Crystal record: Zr3Si5C8 (P3m1)

The starting structure is that of SiC (P6_3mc), with 3/8 of the Si replaced by Zr in one ordered arrangement.

VASP relaxed the cell in PBE, with PBE PAW potentials (C, Si, Zr_sv), a 520 eV cutoff, Gaussian smearing of 0.02 eV. That geometry also served for the hybrid HSE06 (VASP). A copy was also relaxed with the machine-learned potential SevenNet-l3i5.

Computing times, on virtual CPUs of a shared server
Method | k-points | One run
PBE (VASP) | 8×8×1 | not given
r2SCAN (GPAW) | 8×8×1 | 4.6 min on 2 CPUs
HSE06 (VASP) | 5×5×1 | not given
SevenNet-l3i5 | n/a | 1 s on 1 CPU
One run is the wall time to compute the 16-atom cell from scratch, at fixed geometry with those k-points, plus any analysis of its bands, orbitals and charges, which differs between methods.

The HSE06 k-mesh misses a band edge, which was reached by a step of 0.59 eV along the PBE bands. The formation energy's elemental references include diamond-cubic C.

data_Zr3Si5C8
_symmetry_space_group_name_H-M 'P3m1'
_symmetry_Int_Tables_number 156
_cell_length_a 3.26
_cell_length_b 3.26
_cell_length_c 22.027
_cell_angle_alpha 90
_cell_angle_beta 90
_cell_angle_gamma 120
loop_
_atom_site_label
_atom_site_fract_x
_atom_site_fract_y
_atom_site_fract_z
C1 0.6667 0.3333 0.3778
C2 0.3333 0.6667 0.1193
C3 0 0 0.2655
C4 0 0 0.0071
C5 0.6667 0.3333 0.8605
C6 0.3333 0.6667 0.6363
C7 0 0 0.7475
C8 0 0 0.4914
Si1 0.6667 0.3333 0.4656
Si2 0 0 0.3514
Si3 0 0 0.0936
Si4 0.3333 0.6667 0.721
Si5 0 0 0.8352
Zr1 0.3333 0.6667 0.2221
Zr2 0.6667 0.3333 0.9632
Zr3 0 0 0.5945

Property | PBE | HSE06 | SevenNet-l3i5
Band gap (eV) | 0.83 | 1.51 | n/a
Formation energy (eV/atom) | −0.041 | n/a | 0.018
Volume per atom (Å³) | 12.67 | n/a | 12.80
Harmonic-mean electron mass (m_e) | 0.880 | n/a | n/a

In PBE the gap is nearly direct; the valence edge is mainly C p; the conduction edge is mainly Zr d.

At 0 K, PBE finds it unstable, with imaginary vibration at the zone centre (down to 27i cm⁻¹).